PdIr3Ge2 (P-6m2)

This crystal was modelled from PtNi3Ge2 (P-6m2; itself made from Ni2Ge by substitution) by replacing Ni by Ir, then replacing Pt by Pd.

Method
The geometry is from r2SCAN (VASP, 500 eV cutoff) under symmetry constraints. Values from PBEsol (VASP), the machine-learned potential PET-OMat-S and BEEF-vdW (VASP) follow a separate relaxation.

Computing times, on virtual CPUs of a shared AMD EPYC server
Method | k-points | One run
r2SCAN (VASP) | 11×11×7 | not given
r2SCAN (GPAW) | 11×11×7 | 1.8 min on 8 CPUs
PBEsol (VASP) | 11×11×7 | not given
BEEF-vdW (VASP) | 11×11×7 | not given
r2SCAN+rVV10 (VASP) | 11×11×7 | not given
PET-OMat-S | n/a | under 1 s on 1 CPU
PBEsol+DMFT (w2dynamics) | 16×16×10 | not given
One run is the wall time to compute the 6-atom cell from scratch, at fixed geometry with those k-points, plus any analysis of its bands, orbitals and charges, which differs between methods. DMFT's k-points and times are for primitive cells, which can have fewer atoms, and one run covers its bands and all the iterations of its loop.

A machine-learned potential finds that this structure, once disturbed, distorts and gains at least 111 meV per atom. BEEF-vdW is a GGA with nonlocal correlation for dispersion forces, fitted with surface chemistry in mind. The density of states is a broadened average over interpolated bands, and can be 20% or more from the value at the Fermi level itself.

Properties
Property | Method and value
Formation energy (eV/atom) | r2SCAN gives −0.030, PBEsol gives −0.074, PET-OMat-S gives −0.053
Volume per atom (Å³) | r2SCAN gives 14.48, PBEsol gives 14.29, PET-OMat-S gives 14.83, BEEF-vdW gives 14.96
Density of states at E_F (states/eV per atom) | r2SCAN gives 0.41, PBEsol gives 0.43, BEEF-vdW gives 0.49

It has no band gap in r2SCAN, and the states at the Fermi level are mainly Ir d. Dynamical mean-field theory (PBEsol+DMFT in w2dynamics; U = 5.1 eV and J = 0.7 eV on Pd d) describes the paramagnet at 600 K. Such results depend on U and J. The paramagnet is a Fermi liquid. It has a mass enhancement of 1.0 and no large unscreened d moment.

Stability
At 0 K, PET-OMat-S finds it unstable against strain.

Structure
The crystal is hexagonal (P-6m2). Its primitive cell in extended XYZ format, in Å:
6
Lattice="4.248 0 0 -2.124 3.6789 0 0 0 5.5583" pbc="T T T"
Ir 0 2.453 0
Ir 2.124 1.226 4.173
Ir 2.124 1.226 1.385
Ge 0 2.453 2.779
Ge 0 0 0
Pd 0 0 2.779